Orthorhombic YCoSn from first principles

The starting structure is Materials Project mp-1095491.

VASP relaxed the atoms and the lattice in PBE, with PBE PAW potentials (Co, Y_sv, Sn_d), a 520 eV cutoff, Gaussian smearing of 0.1 eV and 6×4×2 k-points along the computed cell's own vectors. The spins are collinear and spin–orbit coupling is left out, so no moment has an orbital part. An atom's moment is the part within a sphere round it, so the atoms' moments needn't add up to the cell's. In a test, such moments on V to Ni lay typically 0.2 to 0.4 μB from measured ordered moments. In a test, a search of spin orders like the one below ended with antiparallel spins for three in four known antiferromagnets, and with parallel ones for seven in eight ferromagnets.

Computing times, on virtual CPUs of a shared server
Method | k-points | Work | Runs | Total CPU time
PBE (VASP) | 6×4×2 | 1 cell of 24 atoms, relaxed | 7 | 15 h
A total includes any relaxation, mostly from another method's geometry, and further runs for band edges, spin states, other properties or references, whose cells and meshes can differ.

The PBE formation energy is against the pure elements, each relaxed by the same method, and has no fitted corrections. In a test on known compounds, such values lay typically 0.05 eV per atom from measured enthalpies, and over 0.18 in one case of ten. It doesn't show whether the crystal is stable against other compounds.

The crystal is orthorhombic (Pnma). Its 24-atom cell in JSON:
{"lattice_angstrom": [[0.0, -4.5844, 0.0], [-7.2702, 0.0, 0.0], [0.0, 0.0, -14.7009]], "species": ["Co", "Co", "Co", "Co", "Co", "Co", "Co", "Co", "Y", "Y", "Y", "Y", "Y", "Y", "Y", "Y", "Sn", "Sn", "Sn", "Sn", "Sn", "Sn", "Sn", "Sn"], "fractional": [[0.75, 0.8403, 0.7198], [0.75, 0.3403, 0.5302], [0.25, 0.1597, 0.7802], [0.25, 0.6597, 0.9698], [0.75, 0.8403, 0.2198], [0.75, 0.3403, 0.0302], [0.25, 0.1597, 0.2802], [0.25, 0.6597, 0.4698], [0.75, 0.0226, 0.8997], [0.75, 0.5226, 0.8503], [0.25, 0.9774, 0.6003], [0.25, 0.4774, 0.6497], [0.75, 0.0226, 0.3997], [0.75, 0.5226, 0.3503], [0.25, 0.9774, 0.1003], [0.25, 0.4774, 0.1497], [0.75, 0.2014, 0.6966], [0.75, 0.7014, 0.5534], [0.25, 0.7986, 0.8034], [0.25, 0.2986, 0.9466], [0.75, 0.2014, 0.1966], [0.75, 0.7014, 0.0534], [0.25, 0.7986, 0.3034], [0.25, 0.2986, 0.4466]]}

Spin moments in μB, in the same order of atoms:
PBE: 0.45 0.45 0.54 −0.54 −0.45 −0.45 −0.54 0.54 0.01 −0.01 −0.05 −0.05 −0.01 0.01 0.05 0.05 0.00 0.00 0.00 0.00 0.00 0.00 0.00 0.00

Property | Method and value
Net spin moment of the 24-atom cell | PBE gives 0.00 μB
Formation energy | PBE gives −0.501 eV/atom
Volume | PBE gives 20.42 Å³ per atom

In PBE the state given has antiparallel spins that cancel, and no gap or one of under 0.1 eV. Its spins started with sizes of 2.5 μB on Co. The cell was doubled to hold this order. The crystal was first relaxed from a start with parallel spins, and two other patterns of signs were then tried at that geometry. The lower lay 3 meV per atom of Co below the first state, so it was relaxed in its turn and is the one given. The first had parallel spins, with a net moment of 1.85 μB for this cell. So small a difference leaves the true order open. The relaxation kept the symmetry of the atoms and their starting spins. Any distortions of under 0.02 Å were then averaged out.